Relaxed structures: Ag2CdSnSe2Te2

The Ag and Sn atoms of Ag2CdSnSe2Te2 were arranged in different patterns on the sites that they share. All patterns used one cell of 16 atoms with 6 of these sites, and the atoms and the lattice relaxed.

Ag2CdSnSe2Te2 (Fmm2), relaxed in r2SCAN (VASP):
{"group": "Fmm2", "cell": {"a": 8.718, "b": 8.962, "c": 12.651}, "sites": [["Ag", "8b", 0.25, 0.25, 0.4991], ["Cd", "4a", 0, 0, 0.7704], ["Se", "8d", 0.2392, 0, 0.3879], ["Sn", "4a", 0, 0, 0.2658], ["Te", "8c", 0, 0.2473, 0.1348]]}

Ag2CdSnSe2Te2 (C2), relaxed in r2SCAN (VASP):
{"group": "C2", "cell": {"a": 8.911, "b": 12.328, "c": 6.303, "beta": 134.39}, "sites": [["Ag", "2a", 0, 0.7266, 0], ["Ag", "2b", 0, 0.5019, 0.5], ["Cd", "2a", 0, 0.2333, 0], ["Se", "4c", 0.2382, 0.1145, 0.4986], ["Sn", "2b", 0, 0.9952, 0.5], ["Te", "4c", 0.2459, 0.8672, 0.0045]]}

Ag2CdSnSe2Te2 (C2), relaxed in PBEsol (VASP):
{"group": "C2", "cell": {"a": 8.77, "b": 12.302, "c": 6.222, "beta": 134.45}, "sites": [["Ag", "2a", 0, 0.7268, 0], ["Ag", "2b", 0, 0.5019, 0.5], ["Cd", "2a", 0, 0.2331, 0], ["Se", "4c", 0.2451, 0.1153, 0.5026], ["Sn", "2b", 0, 0.995, 0.5], ["Te", "4c", 0.2479, 0.8664, 0.0114]]}

Ag2CdSnSe2Te2 (Ama2), relaxed in PBEsol (VASP):
{"group": "Ama2", "cell": {"a": 8.696, "b": 8.797, "c": 12.611}, "sites": [["Ag", "4a", 0, 0, 0.2477], ["Ag", "4b", 0.25, 0.2697, 0.4765], ["Cd", "4b", 0.25, 0.2212, 0.9852], ["Se", "8c", 0.0003, 0.246, 0.3645], ["Sn", "4a", 0, 0, 0.7544], ["Te", "4b", 0.25, 0.0064, 0.6031], ["Te", "4b", 0.25, 0.4877, 0.6245]]}

Ag2CdSnSe2Te2 (Aem2), relaxed in PBEsol (VASP):
{"group": "Aem2", "cell": {"a": 8.802, "b": 8.979, "c": 12.161}, "sites": [["Ag", "4b", 0.5, 0, 0.2638], ["Ag", "4c", 0.2433, 0.25, 0.4797], ["Cd", "4c", 0.2665, 0.25, 0.9833], ["Se", "4c", 0.0053, 0.25, 0.8611], ["Se", "4c", 0.4892, 0.25, 0.3664], ["Sn", "4a", 0, 0, 0.2377], ["Te", "8d", 0.2638, 0.0078, 0.6142]]}
